Li2TiMoO6 (R3)

The starting structure is that of LiNbO3 (R3c), with Nb replaced by equal parts of Ti and Mo in one ordered arrangement.

We optimised the atoms and lattice with plane-wave PBE in Quantum ESPRESSO, keeping the symmetry. For comparison we relaxed it with the machine-learned potential PET-OMAD-S+D3(BJ).

Computing times, on virtual CPUs of a shared server
Method | k-points | One run
PBE (Quantum ESPRESSO) | 7×7×7 | 2.2 min on 4 CPUs
PET-OMAD-S+D3(BJ) | n/a | under 1 s on 1 CPU
One run is the wall time to compute the 10-atom cell from scratch, at fixed geometry with those k-points, plus any analysis of its bands, orbitals and charges, which differs between methods.

In PBE, the valence edge lies off the points of symmetry and was only roughly located, which at times puts the hole mass 10% or more off.

The crystal is trigonal (R3). Its primitive cell in POSCAR format:
Li2TiMoO6
1.0
-3.9803 2.7162 2.5542
-0.488 5.4319 0
-3.9803 2.7162 -2.5542
Li O Ti Mo
2 6 1 1
Direct
0.7106 0.7106 0.7106
0.226 0.226 0.226
0.2808 0.6443 0.884
0.6443 0.884 0.2808
0.884 0.2808 0.6443
0.3922 0.1526 0.7706
0.7706 0.3922 0.1526
0.1526 0.7706 0.3922
0.9949 0.9949 0.9949
0.5003 0.5003 0.5003

Li has 6 O at 2.03 to 2.31 Å; Ti has 6 O at 1.83 to 2.21 Å; Mo has 6 O at 1.80 to 2.10 Å.

Property | Method and value
Band gap (eV) | PBE gives 2.65
Formation energy (eV/atom) | PBE gives −2.386
Volume per atom (Å³) | PBE gives 10.37, PET-OMAD-S+D3(BJ) gives 9.68
Bulk modulus (GPa) | PET-OMAD-S+D3(BJ) gives 123
Harmonic-mean hole mass (m_e) | PBE gives 2.12

In PBE the gap is indirect; the valence edge is mainly O p; the conduction edge is mainly Mo d and Ti d.

At 0 K, PET-OMAD-S+D3(BJ) finds no imaginary vibration in a supercell of 80 atoms.